LiTaF3 (P63/mmc)

The starting structure is that of LiVF3 (P6_3/mmc), with V replaced by Ta.

Method
Structure relaxed by PBEsol in a DFT program. Relaxed separately: r2SCAN.

Computing times, on virtual CPUs of a shared Intel Xeon (Granite Rapids) server
Method | k-points | One run
PBEsol | 6×6×5 | 22 s on 1 CPU
r2SCAN | 6×6×5 | 26 s on 1 CPU
One run is the wall time to compute the 10-atom cell from scratch, at fixed geometry with those k-points, plus any analysis of its bands, orbitals and charges, which differs between methods.

A machine-learned potential finds that this structure, once disturbed, distorts and gains at least 13 meV per atom. The density of states is a broadened average over interpolated bands, and can be 20% or more from the value at the Fermi level itself. The k-mesh alone can make changes of about 3% in the density of states, so its trend here is hardly resolved.

Structure
The crystal is hexagonal (P63/mmc). Its primitive cell in extended XYZ format, in Å:
10
Lattice="4.7373 0 -2.7351 -4.7373 0 -2.7351 0 6.6033 0" pbc="T T T"
Li -1.579 1.651 -2.735
Li 1.579 4.952 -2.735
F -3.389 1.651 -2.735
F -0.674 1.651 -4.303
F 0.674 4.952 -4.303
F -0.674 1.651 -1.167
F 0.674 4.952 -1.167
F 3.389 4.952 -2.735
Ta 0 0 0
Ta 0 3.302 0

Properties
Formation energy (eV/atom): PBEsol gives −1.876, r2SCAN gives −2.048
Volume per atom (Å³): PBEsol gives 17.11, r2SCAN gives 17.19
Bulk modulus (GPa): PBEsol gives 54
Density of states at E_F (states/eV per atom): PBEsol gives 0.90, r2SCAN gives 0.97
Shear modulus (GPa): PBEsol gives 10
Highest phonon at Γ (cm⁻¹): PBEsol gives 561

It has no band gap in PBEsol, and the states at the Fermi level are mainly Ta d. The machine-learned potential PET-MAD-S 1.6 has no result, as it relaxes the parent to another structure.

Stability
At 0 K, PBEsol finds it unstable, with imaginary vibration at the zone centre (down to 124i cm⁻¹).